Relaxed structures: LiBO2

Biaxial strain was applied to LiBO2 in the (001) plane. Positive strain is tensile. Indices refer to the conventional cell of the ordered crystal (I-42d). The atoms and the rest of the lattice relaxed, so that the only stress is the imposed one.

LiBO2 (I-42d), relaxed in PW91 (VASP):
{"group": "I-42d", "cell": {"a": 4.213, "c": 6.607}, "sites": [["B", "4a", 0, 0, 0], ["Li", "4b", 0, 0, 0.5], ["O", "8d", 0.1575, 0.75, 0.125]]}

LiBO2 (I-42d), -0.75% biaxial strain in the (001) plane, relaxed in PBEsol (Quantum ESPRESSO):
{"group": "I-42d", "cell": {"a": 4.156, "c": 6.594}, "sites": [["B", "4a", 0, 0, 0], ["Li", "4b", 0, 0, 0.5], ["O", "8d", 0.1604, 0.75, 0.125]]}

LiBO2 (I-42d), -0.75% biaxial strain in the (001) plane, relaxed in PW91 (VASP):
{"group": "I-42d", "cell": {"a": 4.181, "c": 6.662}, "sites": [["B", "4a", 0, 0, 0], ["Li", "4b", 0, 0, 0.5], ["O", "8d", 0.1589, 0.75, 0.125]]}

LiBO2 (I-42d), +0.75% biaxial strain in the (001) plane, relaxed in PBEsol (Quantum ESPRESSO):
{"group": "I-42d", "cell": {"a": 4.219, "c": 6.482}, "sites": [["B", "4a", 0, 0, 0], ["Li", "4b", 0, 0, 0.5], ["O", "8d", 0.1577, 0.75, 0.125]]}

LiBO2 (I-42d), +0.75% biaxial strain in the (001) plane, relaxed in PW91 (VASP):
{"group": "I-42d", "cell": {"a": 4.244, "c": 6.553}, "sites": [["B", "4a", 0, 0, 0], ["Li", "4b", 0, 0, 0.5], ["O", "8d", 0.1561, 0.75, 0.125]]}

LiBO2 (I-42d), +1.5% biaxial strain in the (001) plane, relaxed in PBEsol (Quantum ESPRESSO):
{"group": "I-42d", "cell": {"a": 4.25, "c": 6.428}, "sites": [["B", "4a", 0, 0, 0], ["Li", "4b", 0, 0, 0.5], ["O", "8d", 0.1563, 0.75, 0.125]]}

LiBO2 (I-42d), +1.5% biaxial strain in the (001) plane, relaxed in PW91 (VASP):
{"group": "I-42d", "cell": {"a": 4.276, "c": 6.5}, "sites": [["B", "4a", 0, 0, 0], ["Li", "4b", 0, 0, 0.5], ["O", "8d", 0.1547, 0.75, 0.125]]}

LiBO2 (I-42d), +1.5% biaxial strain in the (001) plane, other dimensions held, relaxed in PBEsol (Quantum ESPRESSO):
{"group": "I-42d", "cell": {"a": 4.25, "c": 6.537}, "sites": [["B", "4a", 0, 0, 0], ["Li", "4b", 0, 0, 0.5], ["O", "8d", 0.1549, 0.75, 0.125]]}

LiBO2 (I-42d), +1.5% biaxial strain in the (001) plane, other dimensions held, relaxed in PW91 (VASP):
{"group": "I-42d", "cell": {"a": 4.276, "c": 6.607}, "sites": [["B", "4a", 0, 0, 0], ["Li", "4b", 0, 0, 0.5], ["O", "8d", 0.1535, 0.75, 0.125]]}
